Computed properties of Bi3Sb2Se (P-3m1)

This crystal was built from Y3Sb2Te (P-3m1) by replacing Y by Bi, then replacing Te by Se.

Our DFT code relaxed the cell in r2SCAN, with our DFT code's soft PAW datasets, plane waves to 500 eV, Gaussian smearing of 0.1 eV. A copy was also relaxed with PBEsol (our DFT code), the machine-learned potential PET-MAD-S 1.6 and BEEF-vdW (VASP).

Computing times, on virtual CPUs of a shared AMD EPYC server
Method | k-points | One run
r2SCAN (our DFT code) | 10×10×4 | 52 s on 1 CPU
r2SCAN (GPAW) | 10×10×4 | not given
PBEsol (our DFT code) | 10×10×4 | 34 s on 1 CPU
BEEF-vdW (VASP) | 10×10×4 | not given
SCAN (VASP) | 10×10×4 | not given
HSE06 (our DFT code) | 8×8×3 | 31 s on 6 CPUs
HSEsol (our DFT code) | 8×8×3 | 32 s on 6 CPUs
PET-MAD-S 1.6 | n/a | under 1 s on 1 CPU
One run is the wall time to compute the 6-atom cell from scratch, at fixed geometry with those k-points, plus any analysis of its bands, orbitals and charges, which differs between methods.

A machine-learned potential finds that this structure, once disturbed, distorts and gains at least 6 meV per atom. BEEF-vdW is a GGA with nonlocal correlation for dispersion forces, fitted with surface chemistry in mind. The density of states is a broadened average over interpolated bands, and can be 20% or more from the value at the Fermi level itself.

The crystal is trigonal (P-3m1). Its primitive cell in POSCAR format:
Bi3Sb2Se
1.0
4.4602 0 0
-2.2301 3.8626 0
0 0 10.7453
Bi Sb Se
3 2 1
Direct
0 0 0
0.3333 0.6667 0.3373
0.6667 0.3333 0.6627
0.3333 0.6667 0.8258
0.6667 0.3333 0.1742
0 0 0.5

Property | r2SCAN | PBEsol | PET-MAD-S 1.6 | BEEF-vdW
Formation energy (eV/atom) | −0.034 | −0.060 | −0.056 | −0.028
Volume per atom (Å³) | 30.85 | 29.88 | 30.68 | 32.35
Bulk modulus (GPa) | n/a | 59 | 60 | n/a
Density of states at E_F (states/eV per atom) | 0.61 | 0.57 | n/a | 0.69
Shear modulus (GPa) | n/a | 17 | 25 | n/a
Debye temperature from elasticity (K) | n/a | 150 | 183 | n/a

It has no band gap in r2SCAN, and the states at the Fermi level are mainly Bi p. It has none in HSE06 or HSEsol either.

At 0 K, PBEsol finds no imaginary vibration at the zone centre, though PET-MAD-S 1.6 finds it unstable, with imaginary vibration at the zone centre (down to 71i cm⁻¹).